Relaxed structures: CrSiTe3

Biaxial strain was applied to a sheet of CrSiTe3 in its plane. Positive strain is tensile. Only the atoms relaxed in the strained cells.

A sheet of CrSiTe3, +1% biaxial strain in its plane, spin-polarized, relaxed in PBE (VASP):
10
Lattice="3.4485 -5.973 0 3.4485 5.973 0 0 0 16.4085" pbc="T T F"
Te 1.247 -2.159 6.496
Te 4.404 0 6.496
Te 1.247 2.159 6.496
Si 0 0 7.063
Cr 3.448 -1.991 8.204
Cr 3.448 1.991 8.204
Si 0 0 9.345
Te 2.202 -3.814 9.913
Te 2.493 0 9.913
Te 2.202 3.814 9.913

A sheet of CrSiTe3, +2% biaxial strain in its plane, spin-polarized, relaxed in PBE (VASP):
10
Lattice="3.4826 -6.0321 0 3.4826 6.0321 0 0 0 16.4085" pbc="T T F"
Te 1.254 -2.172 6.513
Te 4.458 0 6.513
Te 1.254 2.172 6.513
Si 0 0 7.063
Cr 3.483 -2.011 8.204
Cr 3.483 2.011 8.204
Si 0 0 9.345
Te 2.229 -3.86 9.896
Te 2.508 0 9.896
Te 2.229 3.86 9.896

A sheet of CrSiTe3, +3% biaxial strain in its plane, spin-polarized, relaxed in PBE (VASP):
10
Lattice="3.5168 -6.0913 0 3.5168 6.0913 0 0 0 16.4085" pbc="T T F"
Te 1.261 -2.183 6.528
Te 4.512 0 6.528
Te 1.261 2.183 6.528
Si 0 0 7.064
Cr 3.517 -2.03 8.204
Cr 3.517 2.03 8.204
Si 0 0 9.345
Te 2.256 -3.908 9.88
Te 2.521 0 9.88
Te 2.256 3.908 9.88
